Crystal record: RuCo4Ir3 (Pmmm)

RuCo4Ir3 was modelled from RuCo4Ni3 (Pmmm; itself made from Ni by substitution) by replacing Ni by Ir.

Structure relaxed by PBEsol in the program VASP. Also run on that structure: r2SCAN (VASP) and MS0 (VASP). Relaxed separately: the machine-learned potential MACE-MPA-0.

Computing times, on virtual CPUs of a shared Intel Xeon server
Method | k-points | One run
PBEsol (VASP) | 11×11×6 | not given
r2SCAN (VASP) | 11×11×6 | not given
MS0 (VASP) | 11×11×6 | not given
MACE-MPA-0 | n/a | under 1 s on 1 CPU
PBEsol+DMFT (w2dynamics) | 10×10×6 | 16 min on 16 CPUs
One run is the wall time to compute the 8-atom cell from scratch, at fixed geometry with those k-points, plus any analysis of its bands, orbitals and charges, which differs between methods. DMFT's k-points and times are for primitive cells, which can have fewer atoms, and one run covers its bands and all the iterations of its loop.

MS0 is the first meta-GGA “made simple”. The density of states is a broadened average over interpolated bands, and can be 20% or more from the value at the Fermi level itself. Bulk RuCo4Ir3 was computed with parallel spins. At its relaxed geometry under PBEsol, one antiparallel start ends about 30 meV per magnetic atom higher, and no other order was tried.

data_RuCo4Ir3
_symmetry_space_group_name_H-M 'Pmmm'
_symmetry_Int_Tables_number 47
_cell_length_a 3.547
_cell_length_b 3.687
_cell_length_c 7.375
_cell_angle_alpha 90
_cell_angle_beta 90
_cell_angle_gamma 90
loop_
_atom_site_label
_atom_site_fract_x
_atom_site_fract_y
_atom_site_fract_z
Co1 0.5 0.5 0
Co2 0.5 0 0.2515
Co3 0.5 0.5 0.5
Ir1 0 0 0
Ir2 0 0.5 0.2526
Ru1 0 0 0.5

Property | Method and value
Formation energy (eV/atom) | PBEsol gives 0.054, MACE-MPA-0 gives 0.080
Spin moment per atom (μB) | PBEsol gives 0.45, r2SCAN gives 0.77, MS0 gives 0.56
Volume per atom (Å³) | PBEsol gives 12.06, MACE-MPA-0 gives 12.73
Bulk modulus (GPa) | MACE-MPA-0 gives 279
Density of states at E_F (states/eV per atom) | PBEsol gives 1.22, r2SCAN gives 1.16, MS0 gives 0.96

It has no band gap in PBEsol, and the states at the Fermi level are mainly Co d and Ir d. Dynamical mean-field theory (PBEsol+DMFT in w2dynamics; U = 7.3 eV and J = 0.88 eV on Co d; U = 4.7 eV and J = 0.62 eV on Ru d) describes the paramagnet at 600 K. Such results depend on U and J. The paramagnet is a Fermi liquid. It has a mass enhancement of 1.6 and no large unscreened d moment.

At 0 K, MACE-MPA-0 finds no imaginary vibration in a supercell of 32 atoms. In PBEsol it is unstable against its elements.